Computed properties of HfZrTa2S8 (P2/m)

The starting structure is that of HfS2 (P-3m1), with 1/2 of the Hf replaced by Ta and 1/4 of the Hf replaced by Zr in one ordered arrangement.

Structure relaxed by PBE+D3(BJ) in the program VASP.

Computing times, on virtual CPUs of a shared server
Method | k-points | One run
PBE+D3(BJ) (VASP) | 5×9×3 | 3.2 min on 2 CPUs
r2SCAN+rVV10 (VASP) | 5×9×3 | 4.2 min on 6 CPUs
One run is the wall time to compute the 12-atom cell from scratch, at fixed geometry with those k-points, plus any analysis of its bands, orbitals and charges, which differs between methods.

The density of states is a broadened average over interpolated bands, and can be 20% or more from the value at the Fermi level itself. The formation energy's elemental references include the S8 molecule.

The crystal is monoclinic (P2/m). Its primitive cell in extended XYZ format, in Å:
12
Lattice="0 -0.0139 6.0094 3.447 0 0 0 11.4966 -0.0001" pbc="T T T"
S 1.723 4.239 0.945
S 0 1.507 1.957
S 1.723 9.996 0.961
S 0 7.273 1.937
S 0 4.21 4.073
S 1.723 1.487 5.048
S 0 9.976 4.053
S 1.723 7.244 5.065
Zr 1.723 5.741 3.005
Hf 1.723 -0.007 3.005
Ta 0 0 0
Ta 0 5.748 0

Formation energy (eV/atom): PBE+D3(BJ) gives −1.388
Volume per atom (Å³): PBE+D3(BJ) gives 19.85
Density of states within 0.4 eV of E_F (states/eV per atom): PBE+D3(BJ) gives 0.35

It has no band gap in PBE+D3(BJ), and the states at the Fermi level are mainly Ta d and S p.